Relaxed structures from a DFT study of Mn on W's site in WS2 (P63/mmc)

They can include metastable forms and reference structures, such as a clean host or a free molecule. Learned potentials proposed many of the starting structures, and made any amorphous part.

A periodic cell (MnS36W17, charge +1), relaxed in r2SCAN+rVV10:
54
Lattice="9.5115 0 0 4.7557 8.2372 0 0 0 12.4942" pbc="T T T"
S 1.51 0.936 1.627
S 4.756 0.903 1.569
S 8.006 0.947 1.627
S 3.164 3.644 1.563
S 6.345 3.647 1.563
S 9.505 3.571 1.623
S 4.756 6.396 1.563
S 7.93 6.397 1.556
S 11.096 6.395 1.565
W 3.156 1.812 3.125
W 6.344 1.815 3.124
Mn 9.511 1.815 3.124
W 4.748 4.555 3.124
W 7.919 4.563 3.124
W 11.087 4.553 3.123
W 6.337 7.299 3.124
W 9.507 7.304 3.124
W 12.681 7.308 3.123
S 1.511 0.934 4.623
S 8.006 0.946 4.62
S 9.506 3.569 4.622
S 4.757 0.902 4.68
S 3.163 3.644 4.685
S 6.345 3.646 4.685
S 4.756 6.395 4.684
S 7.931 6.396 4.692
S 11.096 6.394 4.681
S 3.168 1.814 7.813
S 6.338 1.814 7.813
S 9.509 1.815 7.814
S 4.753 4.561 7.814
S 7.925 4.56 7.812
S 11.093 4.56 7.812
S 6.339 7.307 7.813
S 9.508 7.307 7.814
S 12.679 7.307 7.813
W 1.589 0.905 9.371
W 4.759 0.905 9.371
W 7.93 0.905 9.37
W 3.173 3.651 9.37
W 6.346 3.65 9.37
W 9.515 3.651 9.37
W 4.759 6.398 9.371
W 7.93 6.397 9.37
W 11.1 6.396 9.37
S 3.167 1.815 10.928
S 6.339 1.815 10.928
S 9.509 1.815 10.926
S 4.753 4.56 10.926
S 7.925 4.56 10.928
S 11.093 4.561 10.928
S 6.339 7.307 10.928
S 9.509 7.306 10.927
S 12.678 7.307 10.928

A periodic cell (MnS36W17, charge -1, atomic moments summing to 2.1 μB), relaxed in r2SCAN+rVV10:
54
Lattice="9.5115 0 0 4.7557 8.2372 0 0 0 12.4942" pbc="T T T"
S 4.776 0.912 1.541
S 7.935 6.415 1.55
S 11.099 6.428 1.543
S 1.545 0.926 1.613
S 3.14 3.646 1.569
S 9.499 3.629 1.609
S 6.325 3.67 1.557
S 4.755 6.387 1.553
S 8.044 0.985 1.651
W 3.188 1.797 3.119
W 6.315 1.859 3.12
Mn 9.603 1.89 3.118
W 4.734 4.563 3.119
W 7.879 4.598 3.119
W 11.073 4.608 3.119
W 6.333 7.269 3.118
W 9.518 7.329 3.119
W 12.697 7.284 3.118
S 1.544 0.926 4.623
S 8.045 0.984 4.586
S 9.499 3.629 4.628
S 4.774 0.911 4.698
S 3.14 3.646 4.669
S 6.325 3.671 4.682
S 4.754 6.388 4.683
S 7.935 6.415 4.688
S 11.101 6.429 4.694
S 3.167 1.829 7.807
S 6.34 1.829 7.807
S 9.509 1.83 7.808
S 4.752 4.574 7.808
S 7.924 4.574 7.808
S 11.093 4.575 7.807
S 6.338 7.321 7.808
S 9.51 7.322 7.809
S 12.68 7.322 7.807
W 1.586 0.918 9.368
W 4.758 0.918 9.369
W 7.929 0.918 9.369
W 3.171 3.663 9.369
W 6.343 3.662 9.369
W 9.513 3.663 9.369
W 4.757 6.41 9.368
W 7.928 6.409 9.369
W 11.099 6.41 9.369
S 3.167 1.828 10.93
S 6.341 1.828 10.931
S 9.51 1.829 10.93
S 4.752 4.574 10.929
S 7.924 4.574 10.929
S 11.094 4.574 10.93
S 6.338 7.321 10.93
S 9.51 7.321 10.929
S 12.68 7.322 10.931

A periodic cell (MnS36W17, charge -3, atomic moments summing to 3.8 μB), relaxed in r2SCAN+rVV10:
54
Lattice="9.5115 0 0 4.7557 8.2372 0 0 0 12.4942" pbc="T T T"
S 4.769 0.911 1.525
S 11.093 6.423 1.536
S 1.603 0.912 1.576
S 7.934 0.925 1.592
S 3.162 3.661 1.569
S 6.346 3.673 1.564
S 9.509 3.688 1.573
S 4.766 6.406 1.568
S 7.939 6.421 1.553
Mn 9.445 1.728 3.139
W 3.219 1.818 3.117
W 6.286 1.837 3.122
W 4.752 4.574 3.12
W 7.919 4.608 3.115
W 11.102 4.618 3.119
W 6.364 7.296 3.122
W 9.516 7.331 3.119
W 12.66 7.277 3.119
S 1.598 0.91 4.659
S 4.763 0.909 4.715
S 7.929 0.921 4.655
S 3.161 3.66 4.67
S 6.349 3.675 4.672
S 9.513 3.681 4.664
S 4.764 6.405 4.676
S 7.94 6.418 4.685
S 11.095 6.423 4.702
S 3.17 1.835 7.802
S 6.342 1.827 7.798
S 9.514 1.836 7.803
S 4.761 4.58 7.801
S 7.926 4.577 7.803
S 11.096 4.576 7.799
S 6.339 7.322 7.804
S 9.515 7.324 7.803
S 12.679 7.327 7.799
W 1.592 0.919 9.365
W 4.759 0.922 9.367
W 7.931 0.923 9.367
W 3.176 3.67 9.367
W 6.346 3.655 9.367
W 9.516 3.67 9.369
W 4.755 6.416 9.368
W 7.93 6.412 9.368
W 11.102 6.407 9.367
S 3.169 1.835 10.932
S 6.342 1.826 10.938
S 9.516 1.833 10.931
S 4.761 4.579 10.933
S 7.924 4.576 10.931
S 11.098 4.576 10.934
S 6.34 7.323 10.931
S 9.515 7.324 10.932
S 12.679 7.327 10.934

A periodic cell (MnS36W17, charge -3, atomic moments summing to 2.1 μB), relaxed in r2SCAN+rVV10:
54
Lattice="9.5115 0 0 4.7557 8.2372 0 0 0 12.4942" pbc="T T T"
S 4.76 0.91 1.534
S 11.089 6.415 1.536
S 1.538 0.943 1.624
S 7.974 0.943 1.618
S 9.512 3.594 1.637
S 3.167 3.663 1.566
S 6.343 3.675 1.564
S 4.765 6.402 1.56
S 7.941 6.413 1.555
W 3.212 1.832 3.127
W 6.294 1.847 3.122
Mn 9.509 1.815 3.08
W 4.754 4.577 3.121
W 7.905 4.602 3.127
W 11.114 4.612 3.128
W 6.355 7.292 3.118
W 9.517 7.327 3.124
W 12.669 7.277 3.118
S 1.553 0.94 4.629
S 7.968 0.942 4.617
S 9.513 3.632 4.638
S 4.764 0.91 4.71
S 3.171 3.665 4.682
S 6.341 3.673 4.681
S 4.763 6.408 4.676
S 7.941 6.421 4.691
S 11.095 6.423 4.707
S 3.171 1.826 7.8
S 6.325 1.837 7.793
S 9.517 1.848 7.798
S 4.748 4.539 7.766
S 7.928 4.58 7.802
S 11.095 4.584 7.803
S 6.325 7.327 7.814
S 9.514 7.316 7.803
S 12.707 7.336 7.822
W 1.581 0.948 9.365
W 4.76 0.914 9.365
W 7.93 0.978 9.365
W 3.181 3.659 9.366
W 6.319 3.662 9.366
W 9.52 3.663 9.365
W 4.773 6.316 9.367
W 7.927 6.412 9.366
W 11.108 6.415 9.365
S 3.172 1.825 10.93
S 6.325 1.837 10.937
S 9.517 1.848 10.932
S 7.928 4.58 10.93
S 11.095 4.584 10.928
S 6.327 7.329 10.918
S 9.515 7.316 10.927
S 12.707 7.337 10.908
S 4.749 4.538 10.966

A periodic cell (MnS36W17, charge -2, atomic moments summing to 2.9 μB), relaxed in r2SCAN+rVV10:
54
Lattice="9.5115 0 0 4.7557 8.2372 0 0 0 12.4942" pbc="T T T"
S 4.763 0.911 1.53
S 7.942 6.416 1.55
S 11.091 6.417 1.534
S 1.541 0.942 1.62
S 7.977 0.946 1.625
S 9.513 3.611 1.622
S 3.169 3.664 1.561
S 6.343 3.671 1.562
S 4.763 6.402 1.56
W 3.212 1.832 3.119
W 6.293 1.843 3.121
Mn 9.513 1.836 3.12
W 4.753 4.574 3.119
W 7.904 4.605 3.122
W 11.116 4.611 3.121
W 6.352 7.287 3.117
W 9.515 7.326 3.119
W 12.671 7.276 3.117
S 1.539 0.946 4.615
S 7.978 0.947 4.613
S 9.512 3.615 4.622
S 4.76 0.909 4.709
S 3.17 3.663 4.679
S 6.342 3.672 4.678
S 4.762 6.404 4.677
S 7.939 6.42 4.689
S 11.095 6.421 4.704
S 3.168 1.83 7.804
S 6.342 1.829 7.804
S 9.51 1.831 7.805
S 4.755 4.576 7.805
S 7.926 4.575 7.806
S 11.096 4.575 7.805
S 6.34 7.321 7.805
S 9.512 7.322 7.806
S 12.68 7.323 7.804
W 1.588 0.918 9.367
W 4.759 0.921 9.367
W 7.93 0.919 9.368
W 3.173 3.663 9.368
W 6.345 3.662 9.368
W 9.515 3.665 9.369
W 4.758 6.412 9.368
W 7.929 6.41 9.368
W 11.102 6.409 9.368
S 3.168 1.829 10.931
S 6.342 1.828 10.932
S 9.512 1.829 10.931
S 4.756 4.576 10.931
S 7.925 4.575 10.93
S 11.096 4.574 10.931
S 6.34 7.322 10.931
S 9.512 7.323 10.93
S 12.681 7.323 10.932

A periodic cell (MnS36W17, charge -2, atomic moments summing to 4.6 μB), relaxed in r2SCAN+rVV10:
54
Lattice="9.5115 0 0 4.7557 8.2372 0 0 0 12.4942" pbc="T T T"
S 4.784 0.908 1.532
S 11.098 6.441 1.533
S 1.607 0.912 1.59
S 7.938 0.924 1.587
S 3.144 3.653 1.579
S 6.34 3.674 1.561
S 9.516 3.69 1.589
S 4.765 6.399 1.56
S 7.936 6.417 1.558
Mn 9.406 1.702 3.127
W 3.23 1.791 3.118
W 6.304 1.851 3.122
W 4.744 4.57 3.12
W 7.915 4.599 3.118
W 11.078 4.651 3.12
W 6.353 7.292 3.121
W 9.52 7.33 3.119
W 12.678 7.278 3.119
S 1.603 0.912 4.646
S 4.78 0.907 4.708
S 7.935 0.921 4.658
S 3.143 3.652 4.66
S 6.342 3.676 4.679
S 9.519 3.69 4.653
S 4.763 6.398 4.681
S 7.936 6.416 4.682
S 11.099 6.441 4.706
S 3.172 1.832 7.803
S 6.344 1.831 7.804
S 9.514 1.835 7.804
S 4.757 4.578 7.804
S 7.928 4.577 7.804
S 11.096 4.578 7.802
S 6.341 7.324 7.805
S 9.513 7.324 7.805
S 12.683 7.326 7.804
W 1.591 0.921 9.366
W 4.761 0.921 9.367
W 7.933 0.922 9.367
W 3.174 3.666 9.367
W 6.347 3.665 9.367
W 9.517 3.668 9.368
W 4.76 6.413 9.367
W 7.931 6.412 9.367
W 11.102 6.412 9.367
S 3.171 1.832 10.931
S 6.344 1.831 10.931
S 9.515 1.833 10.931
S 4.757 4.578 10.93
S 7.928 4.577 10.93
S 11.097 4.578 10.931
S 6.342 7.325 10.93
S 9.513 7.324 10.929
S 12.683 7.326 10.93

A periodic cell (MnS36W17, atomic moments summing to 1.2 μB), relaxed in r2SCAN+rVV10:
54
Lattice="9.5115 0 0 4.7557 8.2372 0 0 0 12.4942" pbc="T T T"
S 1.475 0.932 1.646
S 4.748 0.899 1.561
S 8.025 0.938 1.648
S 3.147 3.626 1.57
S 6.355 3.63 1.572
S 9.503 3.644 1.601
S 4.748 6.349 1.551
S 7.92 6.409 1.551
S 11.089 6.409 1.552
W 3.154 1.794 3.125
W 6.334 1.798 3.125
Mn 9.503 1.933 3.125
W 4.745 4.53 3.125
W 7.926 4.593 3.125
W 11.079 4.583 3.125
W 6.3 7.242 3.124
W 12.7 7.248 3.124
W 9.5 7.313 3.125
S 1.476 0.93 4.605
S 8.025 0.937 4.602
S 9.503 3.645 4.649
S 4.748 0.898 4.689
S 3.148 3.626 4.68
S 6.355 3.629 4.678
S 4.748 6.349 4.697
S 7.92 6.408 4.699
S 11.09 6.409 4.697
S 3.167 1.813 7.809
S 6.34 1.812 7.809
S 9.51 1.815 7.812
S 4.754 4.557 7.812
S 7.925 4.559 7.811
S 11.095 4.56 7.811
S 6.339 7.306 7.811
S 9.51 7.307 7.812
S 12.681 7.306 7.81
W 1.587 0.903 9.371
W 4.758 0.903 9.37
W 7.93 0.903 9.371
W 3.172 3.647 9.371
W 6.345 3.646 9.371
W 9.514 3.648 9.371
W 4.759 6.394 9.371
W 7.929 6.395 9.371
W 11.1 6.395 9.371
S 3.168 1.812 10.932
S 6.34 1.812 10.932
S 9.51 1.814 10.93
S 4.754 4.557 10.93
S 7.925 4.559 10.93
S 11.095 4.559 10.931
S 6.339 7.306 10.931
S 9.511 7.306 10.93
S 12.681 7.305 10.931

A periodic cell (MnS36W17, charge -2, atomic moments summing to 2.9 μB), relaxed in r2SCAN+rVV10:
54
Lattice="9.5115 0 0 4.7557 8.2372 0 0 0 12.4942" pbc="T T T"
S 4.788 0.887 1.508
S 3.189 3.657 1.544
S 6.362 3.666 1.538
S 4.79 6.411 1.543
S 7.974 6.376 1.533
S 11.107 6.374 1.523
S 1.63 0.898 1.551
S 7.951 0.909 1.554
S 9.53 3.552 1.623
Mn 9.532 1.589 3.032
W 3.243 1.825 3.097
W 6.312 1.838 3.093
W 4.775 4.571 3.096
W 7.924 4.565 3.116
W 11.131 4.572 3.117
W 6.413 7.306 3.087
W 9.541 7.297 3.099
W 12.667 7.294 3.086
S 1.617 0.913 4.617
S 7.973 0.931 4.594
S 4.787 6.422 4.636
S 4.79 0.889 4.681
S 9.529 3.636 4.655
S 3.198 3.654 4.659
S 6.352 3.66 4.663
S 7.964 6.399 4.667
S 11.121 6.399 4.674
S 3.17 1.829 7.778
S 6.341 1.829 7.778
S 9.511 1.829 7.776
S 4.755 4.575 7.778
S 7.927 4.572 7.775
S 11.094 4.573 7.774
S 6.34 7.32 7.779
S 9.512 7.32 7.779
S 12.681 7.322 7.778
W 1.588 0.917 9.34
W 4.76 0.917 9.341
W 7.931 0.918 9.341
W 3.172 3.663 9.34
W 6.345 3.663 9.34
W 9.515 3.662 9.339
W 4.759 6.408 9.341
W 7.93 6.405 9.34
W 11.1 6.405 9.341
S 3.17 1.828 10.902
S 6.342 1.828 10.903
S 9.512 1.828 10.903
S 4.755 4.574 10.902
S 7.927 4.571 10.904
S 11.093 4.572 10.905
S 6.341 7.319 10.902
S 9.511 7.317 10.901
S 12.682 7.32 10.904

A periodic cell (MnS36W17, charge -2, atomic moments summing to 4.6 μB), relaxed in r2SCAN+rVV10:
54
Lattice="9.5115 0 0 4.7557 8.2372 0 0 0 12.4942" pbc="T T T"
S 4.802 0.891 1.508
S 3.172 3.638 1.548
S 6.371 3.654 1.537
S 4.787 6.378 1.535
S 7.961 6.4 1.529
S 11.12 6.418 1.509
S 1.629 0.891 1.562
S 7.957 0.902 1.559
S 9.538 3.676 1.559
Mn 9.493 1.588 3.099
W 3.251 1.788 3.091
W 6.326 1.83 3.095
W 4.77 4.55 3.094
W 7.948 4.583 3.092
W 11.099 4.622 3.093
W 6.382 7.267 3.095
W 9.542 7.31 3.093
W 12.696 7.26 3.093
S 1.623 0.892 4.619
S 7.955 0.899 4.631
S 3.171 3.637 4.637
S 6.372 3.655 4.65
S 9.54 3.673 4.628
S 4.798 0.89 4.679
S 4.786 6.378 4.654
S 7.961 6.4 4.658
S 11.121 6.417 4.678
S 3.171 1.828 7.779
S 6.342 1.826 7.779
S 9.512 1.83 7.779
S 4.756 4.573 7.78
S 7.928 4.572 7.779
S 11.095 4.573 7.777
S 6.34 7.319 7.782
S 9.512 7.319 7.78
S 12.682 7.321 7.779
W 1.589 0.917 9.342
W 4.76 0.916 9.342
W 7.932 0.918 9.343
W 3.174 3.663 9.342
W 6.346 3.66 9.343
W 9.515 3.663 9.343
W 4.758 6.408 9.343
W 7.93 6.407 9.343
W 11.101 6.407 9.342
S 3.17 1.828 10.906
S 6.342 1.826 10.907
S 9.513 1.829 10.906
S 4.756 4.573 10.906
S 7.927 4.573 10.906
S 11.096 4.574 10.907
S 6.34 7.32 10.904
S 9.513 7.319 10.905
S 12.682 7.322 10.905

A periodic cell (MnS36W17, charge -3, atomic moments summing to 3.7 μB), relaxed in r2SCAN+rVV10:
54
Lattice="9.5115 0 0 4.7557 8.2372 0 0 0 12.4942" pbc="T T T"
S 4.771 0.849 1.544
S 11.107 6.36 1.538
S 1.578 0.867 1.613
S 7.955 0.855 1.594
S 3.182 3.59 1.579
S 6.365 3.604 1.573
S 9.531 3.62 1.583
S 4.786 6.34 1.575
S 7.95 6.364 1.564
W 3.221 1.756 3.136
W 6.315 1.76 3.125
Mn 9.347 1.855 3.103
W 4.769 4.508 3.129
W 7.944 4.55 3.122
W 11.129 4.559 3.129
W 6.366 7.235 3.138
W 12.683 7.208 3.125
W 9.532 7.266 3.129
S 7.972 0.864 4.642
S 4.783 0.846 4.716
S 1.597 0.85 4.67
S 3.181 3.595 4.685
S 6.37 3.603 4.677
S 9.536 3.601 4.655
S 4.779 6.337 4.689
S 7.957 6.353 4.697
S 11.111 6.363 4.715
S 3.18 1.837 7.808
S 6.355 1.826 7.801
S 9.529 1.839 7.809
S 4.774 4.583 7.81
S 7.933 4.582 7.813
S 11.111 4.579 7.808
S 6.352 7.328 7.803
S 9.528 7.328 7.809
S 12.687 7.33 7.804
W 1.604 0.912 9.372
W 4.775 0.924 9.374
W 7.942 0.924 9.373
W 6.358 3.648 9.373
W 3.187 3.672 9.374
W 9.532 3.673 9.376
W 4.77 6.425 9.373
W 7.937 6.423 9.373
W 11.112 6.407 9.374
S 3.179 1.835 10.94
S 6.356 1.826 10.947
S 9.531 1.836 10.937
S 4.775 4.583 10.937
S 7.932 4.582 10.932
S 11.112 4.579 10.941
S 6.352 7.329 10.943
S 9.527 7.327 10.938
S 12.689 7.331 10.942

A periodic cell (MnS76W37, charge +1), relaxed in r2SCAN+rVV10:
114
Lattice="-11.0967 -8.2372 0 -12.6819 5.4914 0 -6.341 0 -12.4942" pbc="T T T"
S -15.924 -7.283 -10.872
S -17.439 -4.655 -10.872
S -23.779 -4.576 -10.933
S -20.602 -4.581 -10.932
S -14.274 -4.581 -10.931
S -25.372 -1.832 -10.933
S -22.197 -1.833 -10.933
S -19.018 -1.836 -10.934
S -15.858 -1.837 -10.933
S -12.684 -1.832 -10.933
S -9.51 -1.825 -10.934
S -23.778 0.916 -10.932
S -20.607 0.911 -10.933
S -17.44 0.916 -10.933
S -14.268 0.915 -10.931
S -11.092 0.913 -10.934
S -7.856 0.956 -10.871
S -19.025 3.668 -10.933
S -15.855 3.667 -10.934
Mn -17.439 -6.41 -9.37
W -14.274 -6.413 -9.37
W -25.367 -3.66 -9.37
W -22.19 -3.664 -9.37
W -19.017 -3.663 -9.37
W -15.86 -3.664 -9.37
W -12.684 -3.663 -9.37
W -23.782 -0.912 -9.37
W -20.609 -0.922 -9.37
W -17.437 -0.917 -9.37
W -14.267 -0.918 -9.37
W -11.094 -0.914 -9.37
W -7.928 -0.908 -9.37
W -22.187 1.831 -9.37
W -19.024 1.835 -9.37
W -15.857 1.833 -9.37
W -12.679 1.833 -9.37
W -9.507 1.826 -9.37
W -17.439 4.583 -9.37
S -15.923 -7.283 -7.867
S -17.439 -4.656 -7.868
S -7.856 0.956 -7.869
S -20.602 -4.581 -7.808
S -14.274 -4.581 -7.809
S -11.096 -4.575 -7.808
S -25.371 -1.832 -7.806
S -22.196 -1.832 -7.808
S -19.018 -1.836 -7.807
S -15.857 -1.837 -7.807
S -12.683 -1.832 -7.807
S -9.51 -1.825 -7.806
S -20.607 0.912 -7.808
S -17.44 0.916 -7.807
S -14.268 0.915 -7.809
S -11.091 0.913 -7.807
S -19.025 3.668 -7.807
S -15.855 3.667 -7.806
S -12.682 3.661 -7.807
S -17.437 -6.406 -4.681
S -14.268 -6.407 -4.685
S -11.096 -6.406 -4.688
S -22.192 -3.661 -4.686
S -19.02 -3.661 -4.685
S -15.853 -3.661 -4.685
S -12.682 -3.661 -4.685
S -9.511 -3.66 -4.686
S -20.607 -0.914 -4.686
S -17.437 -0.915 -4.685
S -14.267 -0.915 -4.685
S -11.096 -0.914 -4.684
S -7.926 -0.913 -4.685
S -4.755 -0.913 -4.685
S -19.022 1.832 -4.684
S -15.852 1.832 -4.685
S -12.681 1.831 -4.684
S -9.509 1.83 -4.685
S -14.266 4.577 -4.685
W -12.682 -7.321 -3.126
W -20.608 -4.576 -3.124
W -17.437 -4.577 -3.121
W -14.267 -4.577 -3.123
W -11.097 -4.576 -3.126
W -7.927 -4.576 -3.124
W -22.193 -1.83 -3.127
W -19.023 -1.83 -3.124
W -15.853 -1.831 -3.123
W -12.682 -1.831 -3.124
W -9.511 -1.831 -3.124
W -6.341 -1.83 -3.123
W -17.438 0.916 -3.124
W -14.267 0.915 -3.124
W -11.096 0.916 -3.123
W -7.926 0.916 -3.121
W -4.755 0.916 -3.121
W -15.852 3.662 -3.123
W -12.682 3.662 -3.124
S -14.264 -6.406 -1.561
S -11.095 -6.406 -1.567
S -22.192 -3.659 -1.563
S -19.022 -3.66 -1.562
S -15.85 -3.661 -1.561
S -12.68 -3.661 -1.562
S -9.512 -3.661 -1.563
S -6.341 -3.66 -1.563
S -20.608 -0.916 -1.562
S -17.437 -0.915 -1.562
S -14.266 -0.915 -1.562
S -11.096 -0.915 -1.563
S -7.926 -0.915 -1.561
S -4.755 -0.915 -1.561
S -15.851 1.832 -1.562
S -12.681 1.832 -1.563
S -9.511 1.832 -1.562
S -6.339 1.831 -1.559
S -14.266 4.579 -1.562

A periodic cell (MnS76W37, charge -1, atomic moments summing to 2.1 μB), relaxed in r2SCAN+rVV10:
114
Lattice="-11.0967 -8.2372 0 -12.6819 5.4914 0 -6.341 0 -12.4942" pbc="T T T"
S -15.889 -7.319 -10.883
S -23.782 -4.583 -10.931
S -20.627 -4.563 -10.938
S -17.455 -4.607 -10.882
S -14.29 -4.588 -10.925
S -25.365 -1.841 -10.937
S -22.202 -1.824 -10.933
S -19.028 -1.819 -10.943
S -15.86 -1.824 -10.938
S -12.682 -1.832 -10.928
S -9.505 -1.816 -10.939
S -23.787 0.921 -10.931
S -20.618 0.917 -10.932
S -17.435 0.914 -10.932
S -14.26 0.912 -10.933
S -11.079 0.914 -10.94
S -19.023 3.641 -10.938
S -15.846 3.652 -10.944
S -7.812 0.983 -10.844
W -14.26 -6.434 -9.372
Mn -17.338 -6.348 -9.371
W -25.367 -3.669 -9.372
W -22.203 -3.656 -9.372
W -12.694 -3.666 -9.372
W -19.075 -3.63 -9.372
W -15.873 -3.638 -9.372
W -23.787 -0.912 -9.372
W -20.611 -0.911 -9.372
W -17.443 -0.914 -9.372
W -14.271 -0.917 -9.372
W -11.089 -0.91 -9.372
W -7.906 -0.945 -9.372
W -22.201 1.843 -9.372
W -19.027 1.823 -9.372
W -15.844 1.83 -9.372
W -12.671 1.82 -9.372
W -9.529 1.865 -9.372
W -17.438 4.518 -9.372
S -15.889 -7.319 -7.861
S -17.454 -4.607 -7.861
S -7.812 0.983 -7.9
S -20.628 -4.563 -7.805
S -14.29 -4.588 -7.82
S -11.105 -4.571 -7.813
S -25.365 -1.841 -7.807
S -22.202 -1.824 -7.812
S -19.028 -1.818 -7.801
S -15.86 -1.824 -7.806
S -12.682 -1.832 -7.816
S -9.505 -1.816 -7.805
S -20.618 0.917 -7.812
S -17.435 0.914 -7.812
S -14.26 0.912 -7.811
S -11.079 0.914 -7.804
S -19.023 3.641 -7.806
S -15.846 3.652 -7.8
S -12.685 3.654 -7.813
S -17.436 -6.406 -4.684
S -14.268 -6.407 -4.686
S -11.097 -6.406 -4.687
S -22.194 -3.66 -4.686
S -19.022 -3.661 -4.687
S -15.853 -3.661 -4.686
S -12.683 -3.661 -4.686
S -9.511 -3.661 -4.686
S -20.608 -0.915 -4.685
S -17.437 -0.915 -4.685
S -14.267 -0.915 -4.686
S -11.096 -0.915 -4.686
S -7.925 -0.913 -4.687
S -4.755 -0.913 -4.685
S -19.023 1.83 -4.685
S -15.852 1.831 -4.685
S -12.681 1.832 -4.685
S -9.509 1.831 -4.687
S -14.267 4.577 -4.684
W -12.681 -7.321 -3.124
W -20.608 -4.576 -3.125
W -17.437 -4.576 -3.124
W -14.267 -4.576 -3.124
W -11.096 -4.576 -3.125
W -7.926 -4.576 -3.123
W -22.193 -1.829 -3.125
W -19.023 -1.83 -3.124
W -15.852 -1.83 -3.125
W -12.681 -1.83 -3.124
W -9.51 -1.83 -3.125
W -6.34 -1.83 -3.125
W -17.437 0.916 -3.123
W -14.266 0.916 -3.124
W -11.095 0.916 -3.126
W -7.924 0.916 -3.124
W -4.755 0.916 -3.122
W -15.851 3.662 -3.123
W -12.681 3.662 -3.123
S -14.265 -6.406 -1.561
S -11.096 -6.406 -1.564
S -22.193 -3.66 -1.563
S -19.023 -3.661 -1.563
S -15.853 -3.66 -1.563
S -12.681 -3.661 -1.563
S -9.512 -3.661 -1.562
S -6.341 -3.66 -1.563
S -20.609 -0.916 -1.562
S -17.438 -0.915 -1.563
S -14.267 -0.915 -1.563
S -11.096 -0.915 -1.564
S -7.926 -0.915 -1.563
S -4.755 -0.915 -1.562
S -15.851 1.831 -1.563
S -12.681 1.83 -1.563
S -9.511 1.831 -1.564
S -6.34 1.831 -1.561
S -14.266 4.579 -1.561

A periodic cell (MnS76W37, charge -2, atomic moments summing to 2.9 μB), relaxed in r2SCAN+rVV10:
114
Lattice="-11.0967 -8.2372 0 -12.6819 5.4914 0 -6.341 0 -12.4942" pbc="T T T"
S -15.811 -7.331 -10.915
S -17.416 -4.658 -10.857
S -23.748 -4.59 -10.928
S -20.583 -4.574 -10.921
S -14.247 -4.576 -10.919
S -25.321 -1.846 -10.941
S -22.162 -1.837 -10.927
S -18.994 -1.846 -10.923
S -15.84 -1.848 -10.923
S -12.67 -1.841 -10.927
S -9.509 -1.847 -10.938
S -23.756 0.903 -10.927
S -20.582 0.911 -10.93
S -17.416 0.91 -10.928
S -14.249 0.902 -10.931
S -11.091 0.899 -10.942
S -7.914 0.91 -10.912
S -15.809 3.644 -10.939
S -18.999 3.669 -10.927
Mn -17.419 -6.659 -9.422
W -14.189 -6.403 -9.368
W -25.331 -3.673 -9.37
W -22.168 -3.668 -9.366
W -12.66 -3.671 -9.365
W -23.75 -0.931 -9.368
W -20.576 -0.916 -9.367
W -17.417 -0.92 -9.363
W -14.258 -0.923 -9.367
W -11.084 -0.925 -9.37
W -7.941 -0.927 -9.378
W -22.172 1.822 -9.37
W -19 1.832 -9.372
W -15.827 1.822 -9.37
W -12.662 1.811 -9.369
W -9.542 1.837 -9.369
W -17.375 4.565 -9.378
W -19.022 -3.662 -9.346
W -15.812 -3.663 -9.346
S -7.898 0.924 -7.856
S -15.824 -7.32 -7.847
S -20.594 -4.582 -7.801
S -17.417 -4.585 -7.802
S -14.237 -4.584 -7.802
S -11.07 -4.587 -7.807
S -25.323 -1.849 -7.797
S -22.163 -1.835 -7.806
S -19 -1.829 -7.797
S -15.835 -1.832 -7.797
S -12.667 -1.839 -7.808
S -9.502 -1.84 -7.806
S -20.581 0.916 -7.809
S -17.418 0.918 -7.809
S -14.249 0.905 -7.806
S -11.088 0.898 -7.797
S -12.656 3.646 -7.808
S -18.999 3.678 -7.827
S -15.816 3.651 -7.806
S -17.437 -6.406 -4.687
S -14.267 -6.406 -4.685
S -11.096 -6.405 -4.684
S -22.194 -3.659 -4.684
S -19.022 -3.661 -4.689
S -15.852 -3.662 -4.688
S -12.68 -3.66 -4.683
S -9.512 -3.661 -4.683
S -20.609 -0.914 -4.684
S -17.437 -0.915 -4.686
S -14.265 -0.916 -4.683
S -11.096 -0.916 -4.683
S -7.926 -0.914 -4.686
S -4.755 -0.913 -4.686
S -19.023 1.831 -4.685
S -15.852 1.831 -4.684
S -12.681 1.831 -4.683
S -9.51 1.831 -4.686
S -14.267 4.577 -4.684
W -12.681 -7.32 -3.122
W -20.607 -4.575 -3.124
W -17.437 -4.575 -3.126
W -14.266 -4.575 -3.122
W -11.096 -4.576 -3.12
W -7.926 -4.575 -3.122
W -22.193 -1.829 -3.121
W -19.022 -1.831 -3.124
W -15.852 -1.831 -3.124
W -12.68 -1.831 -3.12
W -9.51 -1.831 -3.121
W -6.34 -1.83 -3.124
W -17.437 0.916 -3.123
W -14.266 0.916 -3.122
W -11.095 0.916 -3.123
W -7.925 0.916 -3.124
W -4.755 0.917 -3.124
W -15.852 3.662 -3.123
W -12.681 3.662 -3.122
S -14.267 -6.405 -1.561
S -11.097 -6.406 -1.559
S -22.192 -3.66 -1.56
S -19.022 -3.661 -1.563
S -15.853 -3.661 -1.562
S -12.681 -3.662 -1.557
S -9.512 -3.662 -1.557
S -6.34 -3.66 -1.561
S -20.607 -0.915 -1.561
S -17.437 -0.915 -1.563
S -14.268 -0.916 -1.561
S -11.095 -0.915 -1.559
S -7.925 -0.914 -1.561
S -4.755 -0.914 -1.562
S -15.852 1.831 -1.562
S -12.681 1.831 -1.561
S -9.51 1.832 -1.562
S -6.34 1.832 -1.562
S -14.267 4.578 -1.56
